Relaxed structures: La2C3

A uniaxial stress strained La2C3 along [111]. Positive strain is tensile. The atoms and the rest of the lattice relaxed, so that the only stress is the imposed one.

La2C3 (I-43d), relaxed in PBE (VASP):
{"group": "I-43d", "cell": {"a": 8.817}, "sites": [["C", "24d", 0, 0.25, 0.7996], ["La", "16c", 0.0523, 0.4477, 0.5523]]}

La2C3 (I-43d), -0.5% uniaxial strain along [111], relaxed in PBE (VASP) (doubtful: the cells may differ in a second way, such as a distortion that only some of them made, so their differences needn't come from the stated change):
{"group": "R3c", "cell": {"a": 12.522, "c": 7.598}, "sites": [["C", "18b", 0.1177, 0.4319, 0.6232], ["C", "18b", 0.1868, 0.0799, 0.8759], ["La", "6a", 0, 0, 0.0991], ["La", "18b", 0.0349, 0.4637, 0.9678]]}

La2C3 (I-43d), -1% uniaxial strain along [111], relaxed in PBE (VASP) (doubtful: the cells may differ in a second way, such as a distortion that only some of them made, so their differences needn't come from the stated change):
{"group": "R3c", "cell": {"a": 12.542, "c": 7.56}, "sites": [["C", "18b", 0.1183, 0.4331, 0.6233], ["C", "18b", 0.187, 0.0807, 0.8763], ["La", "6a", 0, 0, 0.099], ["La", "18b", 0.0348, 0.4635, 0.9674]]}

La2C3 (I-43d), -1.5% uniaxial strain along [111], relaxed in PBE (VASP) (doubtful: the cells may differ in a second way, such as a distortion that only some of them made, so their differences needn't come from the stated change):
{"group": "R3c", "cell": {"a": 12.564, "c": 7.521}, "sites": [["C", "18b", 0.119, 0.4346, 0.6232], ["C", "18b", 0.1872, 0.0816, 0.8767], ["La", "6a", 0, 0, 0.099], ["La", "18b", 0.0346, 0.4632, 0.9671]]}

La2C3 (I-43d), -1.5% uniaxial strain along [111], other dimensions held, relaxed in PBE (VASP) (doubtful: the cells may differ in a second way, such as a distortion that only some of them made, so their differences needn't come from the stated change):
{"group": "R3c", "cell": {"a": 12.47, "c": 7.521}, "sites": [["C", "18b", 0.1176, 0.433, 0.6257], ["C", "18b", 0.1861, 0.0782, 0.874], ["La", "6a", 0, 0, 0.1006], ["La", "18b", 0.035, 0.4637, 0.9668]]}
